Relaxed structures: CdSnO3

In CdSnO3, one Cd atom in 8 was replaced by Au, Tl or Bi. All runs used one cell of 40 atoms, in which the atoms and the lattice relaxed.

CdSnO3 (Pnma), relaxed in SG4 (VASP):
{"group": "Pnma", "cell": {"a": 5.611, "b": 7.923, "c": 5.487}, "sites": [["Cd", "4c", 0.0478, 0.25, 0.4873], ["O", "4c", 0.0521, 0.75, 0.1147], ["O", "8d", 0.1975, 0.5616, 0.6941], ["Sn", "4a", 0, 0, 0]]}

Au substituting for Cd in CdSnO3 (Pnma), 1 in 8, spin-polarized, relaxed in r2SCAN (our DFT code):
40
Lattice="-5.5804 0.0391 -5.4955 5.6199 0.0074 -5.5358 0.0226 -7.8792 0.0334" pbc="T T T"
O 0.276 -1.897 -10.403
O -1.166 -4.332 -9.471
O -0.962 -7.29 -9.227
Sn -2.726 -7.813 -8.206
Sn 2.847 -7.848 -8.238
Au 0 -5.633 -8.21
Cd -0.22 -1.933 -8.204
O 2.676 -5.908 -7.656
O -3.058 -5.839 -7.633
O 0.96 -3.734 -7.356
O 1.219 -0.591 -7.138
O 3.87 -3.465 -6.597
O -1.671 -3.437 -6.589
O -1.618 -0.466 -6.599
O 3.976 -0.405 -6.571
O -0.234 -5.945 -5.977
Cd 2.646 -1.903 -5.557
Cd 3.091 -5.876 -5.473
Sn 0.006 -3.935 -5.479
Cd -3.017 -1.916 -5.52
Sn 0.061 -0.023 -5.506
Sn -5.505 -7.791 -5.437
Cd -2.524 -5.872 -5.437
O 0.347 -1.996 -4.914
O -3.799 -4.241 -4.559
O -3.727 -7.483 -4.481
O 1.706 -4.402 -4.451
O 1.814 -7.438 -4.438
O -1.101 -4.433 -3.824
O -0.981 -7.538 -3.731
O 3.12 -1.941 -3.375
O -2.517 -1.973 -3.313
Cd 0.249 -5.921 -2.793
Sn -2.805 -3.964 -2.773
Sn 2.767 -3.901 -2.762
Cd -0.265 -1.875 -2.706
O 1.058 -3.425 -1.747
O 1.155 -0.454 -1.667
O -0.209 -5.884 -0.594
Sn 0.016 -3.904 -0.043

Au substituting for Cd in CdSnO3 (Pnma), 1 in 8, spin-polarized, relaxed in PBEsol (our DFT code):
40
Lattice="-5.5764 0.0446 -5.5008 5.6177 0.0068 -5.5431 0.0269 -7.8858 0.0369" pbc="T T T"
O 0.291 -1.886 -10.392
O -1.183 -4.358 -9.492
O -0.915 -7.271 -9.198
Sn -2.706 -7.807 -8.206
Sn 2.861 -7.847 -8.244
Au 0.002 -5.614 -8.215
Cd -0.224 -1.922 -8.206
O 2.638 -5.911 -7.645
O -3.07 -5.836 -7.619
O 0.914 -3.761 -7.396
O 1.242 -0.63 -7.14
O 3.83 -3.467 -6.585
O -1.69 -3.422 -6.583
O -1.595 -0.496 -6.611
O 3.994 -0.419 -6.583
O -0.251 -5.951 -6.011
Cd 2.655 -1.88 -5.56
Cd 3.093 -5.865 -5.481
Sn -0.003 -3.932 -5.479
Cd -3.018 -1.901 -5.524
Sn 0.075 -0.02 -5.513
Sn -5.486 -7.779 -5.433
Cd -2.519 -5.852 -5.441
O 0.375 -2.001 -4.901
O -3.799 -4.235 -4.576
O -3.685 -7.477 -4.499
O 1.856 -7.445 -4.46
O 1.68 -4.448 -4.438
O -1.124 -4.48 -3.839
O -0.937 -7.542 -3.709
O 3.138 -1.942 -3.394
O -2.484 -1.972 -3.332
Cd 0.26 -5.907 -2.793
Sn -2.811 -3.961 -2.778
Sn 2.758 -3.899 -2.763
Cd -0.257 -1.848 -2.709
O 1.022 -3.425 -1.773
O 1.179 -0.481 -1.652
O -0.226 -5.885 -0.609
Sn 0.006 -3.896 -0.044

Au substituting for Cd in CdSnO3 (Pnma), 1 in 8, spin-polarized, relaxed in HSE06 (our DFT code):
40
Lattice="-5.5678 0.0411 -5.4854 5.6088 0.0071 -5.5272 0.0242 -7.874 0.0345" pbc="T T T"
O 0.279 -1.892 -10.386
O -1.158 -4.322 -9.447
O -0.954 -7.276 -9.203
Sn -2.716 -7.806 -8.191
Sn 2.85 -7.844 -8.223
Au -0.016 -5.62 -8.19
Cd -0.209 -1.934 -8.191
O 2.689 -5.906 -7.647
O -3.053 -5.832 -7.627
O 0.953 -3.749 -7.347
O 1.219 -0.584 -7.131
O 3.857 -3.467 -6.582
O -1.672 -3.443 -6.576
O -1.612 -0.466 -6.59
O 3.974 -0.403 -6.56
O -0.237 -5.944 -5.973
Cd 3.077 -5.868 -5.467
Sn 0.006 -3.936 -5.471
Cd -2.998 -1.912 -5.504
Cd 2.652 -1.893 -5.544
Sn 0.064 -0.023 -5.501
Sn -5.489 -7.783 -5.422
Cd -2.532 -5.859 -5.434
O 0.346 -1.998 -4.919
O -3.715 -7.474 -4.467
O -3.797 -4.238 -4.543
O 1.818 -7.442 -4.435
O 1.701 -4.397 -4.444
O -1.099 -4.43 -3.821
O -0.968 -7.542 -3.723
O 3.114 -1.94 -3.364
O -2.507 -1.974 -3.301
Cd 0.233 -5.918 -2.776
Sn -2.797 -3.963 -2.766
Sn 2.757 -3.897 -2.759
Cd -0.25 -1.867 -2.711
O 1.053 -3.423 -1.743
O 1.156 -0.446 -1.662
O -0.204 -5.879 -0.582
Sn 0.014 -3.898 -0.041

Tl substituting for Cd in CdSnO3 (Pnma), 1 in 8, relaxed in r2SCAN (our DFT code):
40
Lattice="-5.6136 0 -5.4952 5.6255 0 -5.5072 0 -7.938 0" pbc="T T T"
O 0.296 -1.985 -10.385
O -1.133 -7.489 -9.355
O -1.133 -4.418 -9.355
Tl 0.229 -5.954 -8.291
Cd -0.25 -1.985 -8.189
O -3.072 -5.954 -7.636
O 2.589 -5.954 -7.636
O 1.121 -3.495 -7.178
O 1.121 -0.474 -7.178
O -1.68 -3.489 -6.581
O 3.933 -3.482 -6.581
O -1.68 -0.48 -6.581
O 3.933 -0.487 -6.581
O -0.293 -5.954 -6.053
Cd -3.052 -1.985 -5.562
Cd 2.574 -1.985 -5.562
Sn 0.004 -3.948 -5.483
Sn 0.004 -0.021 -5.483
Cd -2.559 -5.954 -5.433
Cd 3.071 -5.954 -5.436
O 0.297 -1.985 -4.871
O -3.899 -7.486 -4.444
O 1.698 -7.456 -4.433
O 1.698 -4.451 -4.433
O -3.899 -4.421 -4.444
O -1.103 -7.476 -3.81
O -1.103 -4.431 -3.81
O -2.525 -1.985 -3.37
O 3.09 -1.985 -3.369
Cd 0.251 -5.954 -2.818
Sn 2.792 -3.959 -2.752
Sn 2.792 -0.01 -2.752
Sn -2.8 -3.957 -2.748
Cd -0.266 -1.985 -2.682
Sn -2.8 -0.012 -2.748
O 1.111 -3.483 -1.687
O 1.111 -0.486 -1.687
O -0.269 -5.954 -0.613
Sn 0.007 -3.96 -0.018
Sn 0.007 -0.009 -0.018

Tl substituting for Cd in CdSnO3 (Pnma), 1 in 8, relaxed in PBEsol (our DFT code):
40
Lattice="-5.6097 0 -5.4959 5.6215 0 -5.5079 0 -7.953 0" pbc="T T T"
O 0.324 -1.988 -10.372
O -1.108 -7.468 -9.329
O -1.108 -4.462 -9.329
Tl 0.271 -5.965 -8.317
Cd -0.25 -1.988 -8.193
O -3.099 -5.965 -7.61
O 2.537 -5.965 -7.623
O 1.102 -3.497 -7.203
O 1.102 -0.48 -7.203
O -1.698 -3.488 -6.559
O 3.916 -3.471 -6.568
O -1.698 -0.489 -6.559
O 3.916 -0.505 -6.568
O -0.294 -5.965 -6.114
Cd -3.059 -1.988 -5.575
Cd 2.568 -1.988 -5.551
Sn 0.007 -3.958 -5.49
Sn 0.007 -0.019 -5.49
Cd -2.541 -5.965 -5.427
Cd 3.068 -5.965 -5.438
O 0.329 -1.988 -4.86
O 1.709 -7.457 -4.441
O -3.918 -7.449 -4.424
O -3.918 -4.48 -4.424
O 1.709 -4.472 -4.441
O -1.101 -7.456 -3.815
O -1.101 -4.473 -3.815
O -2.491 -1.988 -3.399
O 3.126 -1.988 -3.377
Cd 0.261 -5.965 -2.818
Sn -2.793 -3.958 -2.749
Sn 2.795 -3.972 -2.746
Cd -0.26 -1.988 -2.688
Sn -2.793 -0.019 -2.749
Sn 2.795 -0.005 -2.746
O 1.101 -3.474 -1.694
O 1.101 -0.503 -1.694
O -0.309 -5.965 -0.634
Sn 0.003 -3.969 -0.02
Sn 0.003 -0.008 -0.02

Tl substituting for Cd in CdSnO3 (Pnma), 1 in 8, relaxed in HSE06 (our DFT code):
40
Lattice="-5.5989 0 -5.4878 5.6095 0 -5.4985 0 -7.9386 0" pbc="T T T"
O 0.297 -1.985 -10.379
O -1.109 -7.481 -9.318
O -1.109 -4.427 -9.318
Tl 0.233 -5.954 -8.285
Cd -0.236 -1.985 -8.186
O -3.071 -5.954 -7.627
O 2.548 -5.954 -7.637
O 1.113 -3.499 -7.174
O 1.113 -0.47 -7.174
O -1.684 -3.497 -6.563
O 3.916 -3.49 -6.565
O -1.684 -0.472 -6.563
O 3.916 -0.479 -6.565
O -0.278 -5.954 -6.074
Cd -3.033 -1.985 -5.55
Sn 0.005 -3.95 -5.479
Cd 2.577 -1.985 -5.543
Sn 0.005 -0.019 -5.479
Cd -2.559 -5.954 -5.429
Cd 3.043 -5.954 -5.441
O 0.297 -1.985 -4.872
O -3.901 -7.476 -4.426
O 1.7 -7.464 -4.429
O -3.901 -4.432 -4.426
O 1.7 -4.443 -4.429
O -1.102 -7.47 -3.81
O -1.102 -4.438 -3.81
O -2.51 -1.985 -3.362
O 3.089 -1.985 -3.354
Cd 0.239 -5.954 -2.805
Sn -2.792 -3.954 -2.745
Sn 2.788 -3.962 -2.744
Cd -0.247 -1.985 -2.687
Sn -2.792 -0.015 -2.745
Sn 2.788 -0.007 -2.744
O 1.104 -3.491 -1.686
O 1.104 -0.478 -1.686
O -0.283 -5.954 -0.606
Sn 0.005 -3.962 -0.018
Sn 0.005 -0.007 -0.018

Bi substituting for Cd in CdSnO3 (Pnma), 1 in 8, relaxed in r2SCAN (our DFT code):
40
Lattice="-5.638 0 -5.5237 5.6426 0 -5.5284 0 -7.9633 0" pbc="T T T"
O 0.305 -1.991 -10.427
O -1.149 -7.506 -9.394
O -1.149 -4.439 -9.394
Bi 0.288 -5.973 -8.363
Cd -0.247 -1.991 -8.225
O -3.084 -5.973 -7.673
O 2.642 -5.973 -7.669
O 1.056 -3.616 -7.288
O 1.056 -0.366 -7.288
O -1.716 -3.528 -6.581
O 3.918 -3.481 -6.59
O -1.716 -0.453 -6.581
O 3.918 -0.501 -6.59
O -0.299 -5.973 -6.097
Cd -3.068 -1.991 -5.604
Cd -2.576 -5.973 -5.469
Cd 3.072 -5.973 -5.456
Sn 0.002 -3.966 -5.508
Cd 2.615 -1.991 -5.52
Sn 0.002 -0.016 -5.508
O 0.345 -1.991 -4.943
O 1.712 -7.495 -4.461
O 1.712 -4.45 -4.461
O -3.962 -7.453 -4.419
O -3.962 -4.492 -4.419
O -1.092 -7.505 -3.822
O -1.092 -4.44 -3.822
O -2.526 -1.991 -3.401
O 3.123 -1.991 -3.343
Cd 0.248 -5.973 -2.812
Sn -2.782 -3.958 -2.76
Sn 2.797 -3.975 -2.755
Sn -2.782 -0.023 -2.76
Sn 2.797 -0.007 -2.755
Cd -0.239 -1.991 -2.734
O 1.102 -3.493 -1.697
O 1.102 -0.489 -1.697
O -0.277 -5.973 -0.596
Sn -0.006 -3.959 -0.029
Sn -0.006 -0.022 -0.029

Bi substituting for Cd in CdSnO3 (Pnma), 1 in 8, relaxed in PBEsol (our DFT code):
40
Lattice="-5.6337 0 -5.5276 5.6355 0 -5.5294 0 -7.9698 0" pbc="T T T"
O 0.327 -1.992 -10.414
O -1.153 -7.494 -9.402
O -1.153 -4.46 -9.402
Bi 0.304 -5.977 -8.371
Cd -0.249 -1.992 -8.229
O -3.114 -5.977 -7.661
O 2.634 -5.977 -7.65
O 1.031 -3.624 -7.314
O 1.031 -0.361 -7.314
O -1.729 -3.52 -6.571
O 3.902 -3.465 -6.582
O -1.729 -0.465 -6.571
O 3.902 -0.519 -6.582
O -0.332 -5.977 -6.108
Cd -3.073 -1.992 -5.61
Cd -2.575 -5.977 -5.474
Cd 3.077 -5.977 -5.45
Sn 0.001 -3.971 -5.512
Cd 2.617 -1.992 -5.506
Sn 0.001 -0.014 -5.512
O 0.378 -1.992 -4.939
O 1.716 -7.488 -4.471
O 1.716 -4.467 -4.471
O -3.956 -7.438 -4.422
O -3.956 -4.517 -4.422
O -1.079 -7.502 -3.812
O -1.079 -4.453 -3.812
O -2.498 -1.992 -3.422
O 3.149 -1.992 -3.349
Cd 0.25 -5.977 -2.816
Sn -2.777 -3.96 -2.76
Sn 2.794 -3.98 -2.754
Sn -2.777 -0.025 -2.76
Sn 2.794 -0.005 -2.754
Cd -0.241 -1.992 -2.743
O 1.094 -3.475 -1.704
O 1.094 -0.51 -1.704
O -0.292 -5.977 -0.616
Sn -0.007 -3.962 -0.031
Sn -0.007 -0.023 -0.031

Bi substituting for Cd in CdSnO3 (Pnma), 1 in 8, relaxed in SG4 (VASP):
40
Lattice="-5.6467 0 -5.5355 5.6499 0 -5.5387 0 -7.9767 0" pbc="T T T"
O 0.316 -1.994 -10.435
O -1.154 -7.506 -9.416
O -1.154 -4.459 -9.416
Bi 0.308 -5.983 -8.386
Cd -0.254 -1.994 -8.236
O -3.106 -5.983 -7.675
O 2.64 -5.983 -7.672
O 1.042 -3.63 -7.319
O 1.042 -0.358 -7.319
O -1.725 -3.528 -6.587
O 3.917 -3.475 -6.599
O -1.725 -0.461 -6.587
O 3.917 -0.513 -6.599
O -0.313 -5.983 -6.117
Cd -3.085 -1.994 -5.625
Cd -2.572 -5.983 -5.475
Cd 3.087 -5.983 -5.459
Sn 0.002 -3.975 -5.522
Cd 2.618 -1.994 -5.521
Sn 0.002 -0.013 -5.522
O 0.366 -1.994 -4.95
O 1.717 -7.499 -4.472
O 1.717 -4.466 -4.472
O -3.971 -7.449 -4.424
O -3.971 -4.516 -4.424
O -1.089 -7.509 -3.827
O -1.089 -4.456 -3.827
O -2.517 -1.994 -3.423
O 3.144 -1.994 -3.349
Cd 0.257 -5.983 -2.823
Sn -2.785 -3.964 -2.765
Sn 2.803 -3.984 -2.759
Sn -2.785 -0.024 -2.765
Sn 2.803 -0.004 -2.759
Cd -0.246 -1.994 -2.741
O 1.102 -3.486 -1.701
O 1.102 -0.503 -1.701
O -0.286 -5.983 -0.61
Sn -0.007 -3.967 -0.029
Sn -0.007 -0.022 -0.029

Bi substituting for Cd in CdSnO3 (Pnma), 1 in 8, relaxed in HSE06 (our DFT code):
40
Lattice="-5.6241 0 -5.5179 5.6269 0 -5.5207 0 -7.962 0" pbc="T T T"
O 0.305 -1.99 -10.423
O -1.144 -7.506 -9.379
O -1.144 -4.437 -9.379
Bi 0.293 -5.971 -8.356
Cd -0.231 -1.99 -8.225
O -3.082 -5.971 -7.671
O 2.635 -5.971 -7.661
O 1.045 -3.627 -7.286
O 1.045 -0.354 -7.286
O -1.719 -3.537 -6.568
O 3.902 -3.487 -6.577
O 3.902 -0.494 -6.577
O -1.719 -0.444 -6.568
O -0.3 -5.971 -6.091
Cd -3.046 -1.99 -5.591
Cd -2.582 -5.971 -5.473
Cd 3.053 -5.971 -5.451
Sn 0.001 -3.968 -5.505
Cd 2.623 -1.99 -5.498
Sn 0.001 -0.013 -5.505
O 0.345 -1.99 -4.953
O 1.708 -7.5 -4.456
O 1.708 -4.443 -4.456
O -3.956 -7.448 -4.409
O -3.956 -4.495 -4.409
O -1.088 -7.509 -3.817
O -1.088 -4.434 -3.817
O -2.522 -1.99 -3.388
O 3.12 -1.99 -3.326
Cd 0.231 -5.971 -2.802
Sn -2.775 -3.958 -2.755
Sn 2.791 -3.976 -2.751
Sn -2.775 -0.023 -2.755
Sn 2.791 -0.005 -2.751
Cd -0.221 -1.99 -2.742
O 1.096 -3.5 -1.696
O 1.096 -0.481 -1.696
O -0.277 -5.971 -0.589
Sn -0.007 -3.96 -0.029
Sn -0.007 -0.021 -0.029
